In2GaAsN4 (I-4)

This crystal was modelled from In2GaAlN4 (I-4; itself made from InAlN2 by substitution) by replacing Al by As.

Structure relaxed by PBEsol in the program VASP. Relaxed separately: the machine-learned potential SevenNet-l3i5.

Computing times, on virtual CPUs of a shared server
Method | k-points | One run
PBEsol (VASP) | 7×7×7 | 3.8 min on 1 CPU
SevenNet-l3i5 | n/a | under 1 s on 1 CPU
One run is the wall time to compute the 8-atom cell from scratch, at fixed geometry with those k-points, plus any analysis of its bands, orbitals and charges, which differs between methods.

A machine-learned potential finds that this structure, once disturbed, distorts and gains at least 41 meV per atom.

Band gap (eV): PBEsol gives 0.16
Formation energy (eV/atom): PBEsol gives 0.138, SevenNet-l3i5 gives 0.166
Volume per atom (Å³): PBEsol gives 14.35, SevenNet-l3i5 gives 14.38

The tight-binding model GFN1-xTB has no result, as it relaxes the crystal to another structure.

At 0 K, SevenNet-l3i5 finds it unstable against strain. In PBEsol it is unstable against its elements.

The crystal is tetragonal (I-4). Its primitive cell in extended XYZ format, in Å:
8
Lattice="-2.4306 2.4306 4.8565 2.4306 -2.4306 4.8565 2.4306 2.4306 -4.8565" pbc="T T T"
N -1.284 1.322 3.698
N 3.715 1.108 -1.158
N 1.108 1.146 1.158
N 1.322 1.284 6.015
As 0 2.431 2.428
Ga 0 0 0
In 2.431 0 2.428
In 0 0 4.856

In has 4 N at 2.16 to 2.18 Å; Ga has 4 N at 1.97 Å; As has 4 N at 2.12 Å.